Relaxed structures: CdTlN3O6

In CdTlN3O6, every Cd atom was replaced by Zn or Hg. Each began in the structure of CdTlN3O6, and the atoms and the lattice relaxed within its symmetry.

CdTlN3O6 (R3), relaxed in HSE06 (VASP):
{"group": "R3", "cell": {"a": 7.713, "c": 9.304}, "sites": [["Cd", "3a", 0, 0, 0.4844], ["N", "9b", 0.173, 0.7857, 0.3274], ["O", "9b", 0.0064, 0.7713, 0.3051], ["O", "9b", 0.1112, 0.379, 0.432], ["Tl", "3a", 0, 0, 0.0074]]}

CdTlN3O6 (R3), relaxed in PBEsol (VASP):
{"group": "R3", "cell": {"a": 7.605, "c": 9.135}, "sites": [["Cd", "3a", 0, 0, 0.4855], ["N", "9b", 0.1698, 0.78, 0.328], ["O", "9b", 0, 0.7661, 0.3027], ["O", "9b", 0.1127, 0.3791, 0.4354], ["Tl", "3a", 0, 0, 0.0017]]}

ZnTlN3O6 (R3), relaxed in PBEsol (VASP):
{"group": "R3", "cell": {"a": 7.367, "c": 8.639}, "sites": [["N", "9b", 0.2, 0.7982, 0.3202], ["O", "9b", 0.0237, 0.7905, 0.3132], ["O", "9b", 0.0946, 0.4133, 0.4267], ["Tl", "3a", 0, 0, 0.0224], ["Zn", "3a", 0, 0, 0.4825]]}

ZnTlN3O6 (R3), relaxed in r2SCAN (VASP):
{"group": "R3", "cell": {"a": 7.377, "c": 8.682}, "sites": [["N", "9b", 0.1974, 0.7969, 0.3204], ["O", "9b", 0.0208, 0.7884, 0.3144], ["O", "9b", 0.0956, 0.4108, 0.4262], ["Tl", "3a", 0, 0, 0.0225], ["Zn", "3a", 0, 0, 0.48]]}

HgTlN3O6 (R3), relaxed in PBEsol (VASP):
{"group": "R3", "cell": {"a": 7.75, "c": 9.351}, "sites": [["Hg", "3a", 0, 0, 0.485], ["N", "9b", 0.1652, 0.7732, 0.3314], ["O", "9b", 0.0923, 0.667, 0.9711], ["O", "9b", 0.1189, 0.381, 0.4343], ["Tl", "3a", 0, 0, 0.9898]]}

HgTlN3O6 (R3), relaxed in r2SCAN (VASP):
{"group": "R3", "cell": {"a": 7.771, "c": 9.271}, "sites": [["Hg", "3a", 0, 0, 0.4819], ["N", "9b", 0.1668, 0.7747, 0.3306], ["O", "9b", 0.002, 0.7606, 0.3019], ["O", "9b", 0.1171, 0.3789, 0.4344], ["Tl", "3a", 0, 0, 0.0027]]}

ZnTlN3O6 (R3), held on the lattice of CdTlN3O6, relaxed in HSE06 (VASP):
{"group": "R3", "cell": {"a": 7.714, "c": 9.3}, "sites": [["N", "9b", 0.1852, 0.399, 0.3207], ["O", "9b", 0.002, 0.2459, 0.748], ["O", "9b", 0.0483, 0.8117, 0.3245], ["Tl", "3a", 0, 0, 0.0295], ["Zn", "3a", 0, 0, 0.476]]}

ZnTlN3O6 (R3), held on the lattice of CdTlN3O6, relaxed in PBEsol (VASP):
{"group": "R3", "cell": {"a": 7.605, "c": 9.135}, "sites": [["N", "9b", 0.1871, 0.4025, 0.3189], ["O", "9b", 0.0043, 0.2458, 0.7503], ["O", "9b", 0.0459, 0.81, 0.3196], ["Tl", "3a", 0, 0, 0.0372], ["Zn", "3a", 0, 0, 0.4817]]}

ZnTlN3O6 (R3), held on the lattice of CdTlN3O6, relaxed in r2SCAN (VASP):
{"group": "R3", "cell": {"a": 7.613, "c": 9.141}, "sites": [["N", "9b", 0.1918, 0.4002, 0.3204], ["O", "9b", 0.0381, 0.8035, 0.3212], ["O", "9b", 0.0908, 0.4195, 0.4188], ["Tl", "3a", 0, 0, 0.0277], ["Zn", "3a", 0, 0, 0.4765]]}
